Computed properties of La2AlGa (Cmcm)

La2AlGa was derived from LaAl (Cmcm) by replacing 50% of the Al by Ga in an ordered pattern.

We optimised the atoms and lattice with plane-wave r2SCAN in our DFT code, keeping the symmetry. For comparison we relaxed it with the hybrid HSE06 (our DFT code), PBEsol (our DFT code) and the machine-learned potential PET-OMAD-S.

Computing times, on virtual CPUs of a shared AMD EPYC server
Method | k-points | One run
r2SCAN (our DFT code) | 6×6×6 | 79 s on 1 CPU
PBEsol (our DFT code) | 6×6×6 | 53 s on 1 CPU
r2SCAN+SOC (our DFT code) | 6×6×6 | 1.8 min on 2 CPUs
HSE06 (our DFT code) | 5×5×5 | 91 s on 4 CPUs
HSE12s (our DFT code) | 5×5×5 | 74 s on 4 CPUs
PET-OMAD-S | n/a | under 1 s on 1 CPU
One run is the wall time to compute the 8-atom cell from scratch, at fixed geometry with those k-points, plus any analysis of its bands, orbitals and charges, which differs between methods.

HSE06 tends to make a metal's bands too wide and its moments too large, so a GGA is often nearer to measurement. The density of states is a broadened average over interpolated bands, and can be 20% or more from the value at the Fermi level itself.

The crystal is orthorhombic, Cmcm (No. 63), with a = 9.309 Å, b = 7.756 Å, c = 5.724 Å. Its sites are Al 4a (0, 0, 0); Ga 4c (0, 0.696, 1/4); La 8g (0.178, 0.337, 1/4).

Property | r2SCAN | HSE06 | PBEsol | PET-OMAD-S
Formation energy (eV/atom) | −0.590 | −0.599 | −0.530 | −0.564
Volume per atom (Å³) | 25.83 | 25.98 | 24.73 | 24.70
Bulk modulus (GPa) | 58 | 57 | 60 | 58
Density of states within 0.4 eV of E_F (states/eV per atom) | 0.58 | 0.45 | 0.65 | n/a
Shear modulus (GPa) | 37 | 38 | 37 | 35
Debye temperature from elasticity (K) | 276 | 279 | 275 | 268

It has no band gap in r2SCAN. It has none in HSE06 or HSE12s either. LDA in the program GPAW has no result, as it didn't converge within the allowed steps.

At 0 K, PBEsol finds no imaginary vibration at the zone centre. Its r2SCAN energy of mixing from LaAl and LaGa in the Cmcm structure is −32 meV/atom.